Relaxed structures: Hf2RuSi2

In Hf2RuSi2, one Ru atom in 6 was replaced by Mn or Co. All runs used one cell of 30 atoms, in which the atoms and the lattice relaxed.

Hf2RuSi2 (C2/m), relaxed in HSE06:
{"group": "C2/m", "cell": {"a": 9.881, "b": 4.012, "c": 9.414, "beta": 118.31}, "sites": [["Hf", "4i", 0.0052, 0, 0.1797], ["Hf", "4i", 0.1839, 0, 0.598], ["Ru", "4i", 0.2262, 0.5, 0.8746], ["Si", "4i", 0.0177, 0.5, 0.3777], ["Si", "4i", 0.1419, 0.5, 0.0727]]}

Hf2RuSi2 (C2/m), relaxed in HSE12s:
{"group": "C2/m", "cell": {"a": 9.872, "b": 4.007, "c": 9.41, "beta": 118.33}, "sites": [["Hf", "4i", 0.005, 0, 0.1795], ["Hf", "4i", 0.1841, 0, 0.5982], ["Ru", "4i", 0.2263, 0.5, 0.8749], ["Si", "4i", 0.0171, 0.5, 0.3776], ["Si", "4i", 0.1422, 0.5, 0.0726]]}

Mn substituting for Ru in Hf2RuSi2 (C2/m), 1 in 6, relaxed in r2SCAN:
30
Lattice="4.9439 -5.9685 -0.0098 -4.9439 -5.9685 0.0098 4.4558 0 -8.307" pbc="T T T"
Si 5.557 -9.994 -7.693
Si 5.521 -5.969 -7.722
Si 5.557 -1.943 -7.693
Ru 6.608 -7.962 -7.257
Mn 1.691 -5.969 -7.258
Ru 6.608 -3.975 -7.257
Hf 3.682 -7.93 -6.817
Hf -1.183 -5.969 -6.804
Hf 3.682 -4.008 -6.817
Si 2.944 -9.95 -5.164
Si 2.894 -5.969 -5.185
Si 2.944 -1.987 -5.164
Hf 0.837 -7.948 -4.977
Hf 5.781 -5.969 -4.986
Hf 0.837 -3.989 -4.977
Hf 3.616 -7.952 -3.334
Hf -1.331 -5.969 -3.317
Hf 3.616 -3.985 -3.334
Si 1.51 -9.944 -3.154
Si 1.51 -1.993 -3.154
Si 1.503 -5.969 -3.147
Hf 0.731 -7.962 -1.494
Hf 5.711 -5.969 -1.485
Hf 0.731 -3.975 -1.494
Ru -2.152 -7.963 -1.057
Ru 2.789 -5.969 -1.068
Ru -2.152 -3.974 -1.057
Si -1.056 -9.955 -0.587
Si -1.094 -5.969 -0.563
Si -1.056 -1.982 -0.587

Mn substituting for Ru in Hf2RuSi2 (C2/m), 1 in 6, relaxed in PBEsol:
30
Lattice="4.9256 -5.9359 -0.0035 -4.9256 -5.9359 0.0035 4.4287 0 -8.2596" pbc="T T T"
Si 5.485 -5.936 -7.672
Si 5.52 -9.938 -7.644
Si 5.52 -1.934 -7.644
Ru 6.578 -7.918 -7.208
Mn 1.672 -5.936 -7.212
Ru 6.578 -3.954 -7.208
Hf 3.669 -7.892 -6.777
Hf -1.187 -5.936 -6.77
Hf 3.669 -3.98 -6.777
Si 2.884 -5.936 -5.157
Si 2.934 -9.896 -5.131
Si 2.934 -1.976 -5.131
Hf 0.831 -7.901 -4.955
Hf 5.753 -5.936 -4.957
Hf 0.831 -3.971 -4.955
Hf 3.597 -7.907 -3.311
Hf -1.333 -5.936 -3.298
Hf 3.597 -3.965 -3.311
Si 1.493 -9.889 -3.138
Si 1.489 -5.936 -3.13
Si 1.493 -1.983 -3.138
Hf 0.722 -7.916 -1.487
Hf 5.682 -5.936 -1.474
Hf 0.722 -3.956 -1.487
Ru -2.151 -7.919 -1.057
Ru 2.775 -5.936 -1.063
Ru -2.151 -3.953 -1.057
Si -1.046 -9.899 -0.59
Si -1.086 -5.936 -0.564
Si -1.046 -1.973 -0.59

Mn substituting for Ru in Hf2RuSi2 (C2/m), 1 in 6, relaxed in HSE06:
30
Lattice="4.9209 -5.9998 -0.0166 -4.9209 -5.9998 0.0166 4.4464 0 -8.3065" pbc="T T T"
Si 5.56 -10.054 -7.69
Si 5.523 -6 -7.725
Si 5.56 -1.946 -7.69
Ru 6.574 -8.005 -7.277
Mn 1.691 -6 -7.271
Ru 6.574 -3.994 -7.277
Hf 3.663 -7.968 -6.822
Hf -1.164 -6 -6.799
Hf 3.663 -4.032 -6.822
Si 2.937 -10.001 -5.177
Si 2.885 -6 -5.196
Si 2.937 -1.998 -5.177
Hf 0.839 -8.003 -4.958
Hf 5.771 -6 -4.983
Hf 0.839 -3.997 -4.958
Hf 3.596 -7.994 -3.345
Hf -1.325 -6 -3.323
Hf 3.596 -4.006 -3.345
Si 1.505 -10 -3.141
Si 1.496 -6 -3.137
Si 1.505 -2 -3.141
Hf 0.733 -8.005 -1.491
Hf 5.698 -6 -1.48
Hf 0.733 -3.994 -1.491
Ru 2.788 -6 -1.056
Ru -2.124 -8.009 -1.044
Ru -2.124 -3.99 -1.044
Si -1.064 -10.011 -0.586
Si -1.107 -6 -0.565
Si -1.064 -1.989 -0.586

Mn substituting for Ru in Hf2RuSi2 (C2/m), 1 in 6, relaxed in HSE12s:
30
Lattice="4.9155 -5.9969 -0.0177 -4.9155 -5.9969 0.0177 4.4434 0 -8.3027" pbc="T T T"
Si 5.554 -10.047 -7.689
Si 5.522 -5.997 -7.72
Si 5.554 -1.947 -7.689
Ru 6.566 -8.002 -7.277
Mn 1.694 -5.997 -7.268
Ru 6.566 -3.992 -7.277
Hf 3.658 -7.962 -6.823
Hf -1.157 -5.997 -6.796
Hf 3.658 -4.032 -6.823
Si 2.93 -9.996 -5.177
Si 2.882 -5.997 -5.192
Si 2.93 -1.998 -5.177
Hf 0.834 -8.009 -4.95
Hf 5.771 -5.997 -4.98
Hf 0.834 -3.985 -4.95
Hf 3.595 -7.99 -3.344
Hf -1.319 -5.997 -3.321
Hf 3.595 -4.004 -3.344
Si 1.512 -9.997 -3.138
Si 1.495 -5.997 -3.135
Si 1.512 -1.997 -3.138
Hf 0.736 -8.004 -1.489
Hf 5.694 -5.997 -1.474
Hf 0.736 -3.989 -1.489
Ru 2.781 -5.997 -1.053
Ru -2.118 -8.007 -1.042
Ru -2.118 -3.987 -1.042
Si -1.067 -10.009 -0.587
Si -1.109 -5.997 -0.571
Si -1.067 -1.985 -0.587

Co substituting for Ru in Hf2RuSi2 (C2/m), 1 in 6, relaxed in r2SCAN:
30
Lattice="4.955 -5.945 -0.0053 -4.955 -5.945 0.0053 4.4581 0 -8.2861" pbc="T T T"
Si 5.549 -9.978 -7.665
Si 5.512 -5.945 -7.68
Si 5.549 -1.912 -7.665
Ru 6.615 -7.946 -7.234
Co 1.706 -5.945 -7.245
Ru 6.615 -3.944 -7.234
Hf 3.712 -7.924 -6.806
Hf -1.234 -5.945 -6.798
Hf 3.712 -3.966 -6.806
Si 2.904 -5.945 -5.19
Si 2.942 -9.911 -5.145
Si 2.942 -1.979 -5.145
Hf 0.828 -7.93 -4.962
Hf 5.78 -5.945 -4.967
Hf 0.828 -3.96 -4.962
Hf 3.623 -7.912 -3.325
Hf -1.329 -5.945 -3.312
Hf 3.623 -3.978 -3.325
Si 1.507 -5.945 -3.157
Si 1.512 -9.91 -3.146
Si 1.512 -1.98 -3.146
Hf 0.747 -7.927 -1.494
Hf 5.721 -5.945 -1.472
Hf 0.747 -3.963 -1.494
Ru -2.167 -7.926 -1.052
Ru 2.765 -5.945 -1.06
Ru -2.167 -3.964 -1.052
Si -1.05 -9.92 -0.595
Si -1.084 -5.945 -0.561
Si -1.05 -1.97 -0.595

Co substituting for Ru in Hf2RuSi2 (C2/m), 1 in 6, relaxed in PBEsol:
30
Lattice="4.9331 -5.9174 0.001 -4.9331 -5.9174 -0.001 4.428 0 -8.2406" pbc="T T T"
Si 5.514 -9.934 -7.617
Si 5.472 -5.917 -7.632
Si 5.514 -1.901 -7.617
Ru 6.579 -7.91 -7.189
Co 1.692 -5.917 -7.196
Ru 6.579 -3.925 -7.189
Hf 3.693 -7.89 -6.77
Hf -1.237 -5.917 -6.767
Hf 3.693 -3.945 -6.77
Si 2.893 -5.917 -5.161
Si 2.93 -9.865 -5.116
Si 2.93 -1.97 -5.116
Hf 0.821 -7.894 -4.939
Hf 5.751 -5.917 -4.938
Hf 0.821 -3.941 -4.939
Hf 3.598 -7.874 -3.303
Hf -1.332 -5.917 -3.295
Hf 3.598 -3.961 -3.303
Si 1.492 -9.863 -3.13
Si 1.489 -5.917 -3.142
Si 1.492 -1.972 -3.13
Hf 0.735 -7.887 -1.486
Hf 5.695 -5.917 -1.456
Hf 0.735 -3.948 -1.486
Ru -2.16 -7.893 -1.056
Ru 2.749 -5.917 -1.056
Ru -2.16 -3.942 -1.056
Si -1.038 -9.877 -0.597
Si -1.081 -5.917 -0.56
Si -1.038 -1.958 -0.597

Co substituting for Ru in Hf2RuSi2 (C2/m), 1 in 6, relaxed in HSE06:
30
Lattice="4.939 -5.9724 -0.0095 -4.939 -5.9724 0.0095 4.4508 0 -8.2762" pbc="T T T"
Si 5.55 -10.025 -7.655
Si 5.515 -5.972 -7.669
Si 5.55 -1.92 -7.655
Co 1.697 -5.972 -7.265
Ru 6.588 -7.984 -7.242
Ru 6.588 -3.961 -7.242
Hf 3.709 -7.962 -6.798
Hf -1.241 -5.972 -6.789
Hf 3.709 -3.982 -6.798
Si 2.901 -5.972 -5.195
Si 2.941 -9.956 -5.149
Si 2.941 -1.989 -5.149
Hf 5.773 -5.972 -4.956
Hf 0.837 -7.97 -4.949
Hf 0.837 -3.975 -4.949
Hf 3.608 -7.949 -3.327
Hf -1.329 -5.972 -3.313
Hf 3.608 -3.996 -3.327
Si 1.509 -9.956 -3.128
Si 1.502 -5.972 -3.143
Si 1.509 -1.988 -3.128
Hf 0.753 -7.966 -1.492
Hf 5.701 -5.972 -1.471
Hf 0.753 -3.979 -1.492
Ru -2.148 -7.957 -1.029
Ru 2.766 -5.972 -1.045
Ru -2.148 -3.988 -1.029
Si -1.065 -9.964 -0.596
Si -1.089 -5.972 -0.567
Si -1.065 -1.981 -0.596

Co substituting for Ru in Hf2RuSi2 (C2/m), 1 in 6, relaxed in HSE12s:
30
Lattice="4.9307 -5.9711 -0.0109 -4.9307 -5.9711 0.0109 4.4456 0 -8.271" pbc="T T T"
Si 5.544 -10.019 -7.652
Si 5.51 -5.971 -7.67
Si 5.544 -1.923 -7.652
Co 1.693 -5.971 -7.27
Ru 6.576 -7.981 -7.243
Ru 6.576 -3.962 -7.243
Hf 3.702 -7.955 -6.792
Hf -1.242 -5.971 -6.787
Hf 3.702 -3.987 -6.792
Si 2.897 -5.971 -5.182
Si 2.935 -9.952 -5.149
Si 2.935 -1.99 -5.149
Hf 5.768 -5.971 -4.956
Hf 0.838 -7.967 -4.947
Hf 0.838 -3.975 -4.947
Hf 3.605 -7.951 -3.322
Hf -1.324 -5.971 -3.313
Hf 3.605 -3.991 -3.322
Si 1.515 -9.955 -3.123
Si 1.505 -5.971 -3.139
Si 1.515 -1.988 -3.123
Hf 0.751 -7.964 -1.493
Hf 5.694 -5.971 -1.466
Hf 0.751 -3.978 -1.493
Ru -2.143 -7.954 -1.016
Ru 2.763 -5.971 -1.043
Ru -2.143 -3.988 -1.016
Si -1.068 -9.963 -0.592
Si -1.088 -5.971 -0.577
Si -1.068 -1.98 -0.592
